Monoclinic GeZrO4 from first principles

GeZrO4 was built from HfZrO4 (Pc; itself made from ZrO2 by substitution) by replacing Hf by Ge.

VASP relaxed the cell in PBEsol, with PBE PAW potentials (O, Ge_d, Zr_sv), a 520 eV cutoff, Gaussian smearing of 0.02 eV. That geometry also served for the hybrid r2SCANh (VASP). A copy was also relaxed with the machine-learned potential MACE-MPA-0.

Computing times, on virtual CPUs of a shared server
Method | k-points | One run
PBEsol (VASP) | 5×5×5 | 3.5 min on 1 CPU
r2SCAN (VASP) | 5×5×5 | 2.7 min on 4 CPUs
r2SCANh (VASP) | 3×3×3 | 4.7 min on 6 CPUs
MACE-MPA-0 | n/a | under 1 s on 1 CPU
One run is the wall time to compute the 12-atom cell from scratch, at fixed geometry with those k-points, plus any analysis of its bands, orbitals and charges, which differs between methods.

The r2SCANh k-mesh misses a band edge, which was reached by a step of 0.31 eV along the PBEsol bands.

data_GeZrO4
_symmetry_space_group_name_H-M 'Pc'
_symmetry_Int_Tables_number 7
_cell_length_a 4.854
_cell_length_b 4.935
_cell_length_c 5.311
_cell_angle_alpha 90
_cell_angle_beta 96.2
_cell_angle_gamma 90
loop_
_atom_site_label
_atom_site_fract_x
_atom_site_fract_y
_atom_site_fract_z
O1 0.9262 0.032 0.6144
O2 0.4404 0.0691 0.4002
O3 0.5501 0.4383 0.0653
O4 0.0393 0.4507 0.3916
Zr1 0.2858 0.7196 0.2248
Ge1 0.7582 0.2163 0.3037

At 0 K, PBEsol finds no imaginary vibration at the zone centre.

Band gap (eV): PBEsol gives 3.55, r2SCANh gives 5.12
Formation energy (eV/atom): PBEsol gives −2.640, MACE-MPA-0 gives −2.622
Volume per atom (Å³): PBEsol gives 10.54, MACE-MPA-0 gives 11.04
Mean static permittivity: PBEsol gives 17.2

In PBEsol the gap is direct; the valence edge is mainly O p; the conduction edge is mainly Zr d and Ge s.

A sample of this composition has been made, with a cell that fits I41/amd (Hirano et al., 2002).